Crystal record: Rh2NiAl (P4/mmm)

The starting structure is a calculated one from the Open Quantum Materials Database.

The geometry is from r2SCAN (our DFT code, 500 eV cutoff) under symmetry constraints. Single-point runs followed with RPA@r2SCAN (VASP). Values from the hybrid HSE06 (our DFT code) and PBEsol (our DFT code) follow a separate relaxation.

Computing times, on virtual CPUs of a shared Intel Xeon server
Method | k-points | One run
r2SCAN (our DFT code) | 10×10×13 | 87 s on 1 CPU
r2SCAN (VASP) | 10×10×13 | not given
PBEsol (our DFT code) | 10×10×13 | 51 s on 1 CPU
v2-sregTM (VASP) | 10×10×13 | not given
MS2 (GPAW) | 10×10×13 | not given
HSE06 (our DFT code) | 8×8×11 | 82 s on 4 CPUs
HSEsol (our DFT code) | 8×8×11 | 76 s on 4 CPUs
RPA@r2SCAN (VASP) | n/a | not given
One run is the wall time to compute the 4-atom cell from scratch, at fixed geometry with those k-points, plus any analysis of its bands, orbitals and charges, which differs between methods. The RPA's time for a cell covers about twenty starts of its program, on the primitive cell and several k-meshes, which count as one run.

The properties listed below are for a state with no moment on Ni. The RPA's numerical error is about 5 meV per atom in a crystal with a clear gap and 15 in one without, or at times three times that, so it doesn't resolve smaller differences. Its formation energies count from magnetic elements whose own energies can be 0.1 to 0.2 eV per atom off. The Fermi velocity is from interpolated bands, which at times puts it 10 to 20% too low. HSE06 tends to make a metal's bands too wide and its moments too large, so a GGA is often nearer to measurement. The density of states is a broadened average over interpolated bands, and can be 20% or more from the value at the Fermi level itself.

The crystal is tetragonal (P4/mmm). Its primitive cell in extended XYZ format, in Å:
4
Lattice="4.0954 0 0 0 4.0954 0 0 0 3.0224" pbc="T T T"
Al 2.048 2.048 0
Ni 0 0 0
Rh 0 2.048 1.511
Rh 2.048 0 1.511

At 0 K, r2SCAN finds no imaginary vibration at the zone centre.

Property | r2SCAN | HSE06 | PBEsol | RPA@r2SCAN
Formation energy (eV/atom) | −0.551 | −0.635 | −0.515 | −0.536
Volume per atom (Å³) | 12.67 | 12.56 | 12.56 | n/a
Bulk modulus (GPa) | n/a | 232 | 232 | n/a
Density of states at E_F (states/eV per atom) | 0.91 | 0.53 | 0.95 | n/a
Shear modulus (GPa) | n/a | 111 | 89 | n/a
Debye temperature from elasticity (K) | n/a | 485 | 437 | n/a
Highest phonon at Γ (cm⁻¹) | 325 | 322 | 328 | n/a
Mean Fermi velocity (10⁵ m/s) | 2.8 | 4.3 | 2.8 | n/a

It has no band gap in r2SCAN, and the states at the Fermi level are mainly Rh d and Ni d. It has none in HSE06 or HSEsol either.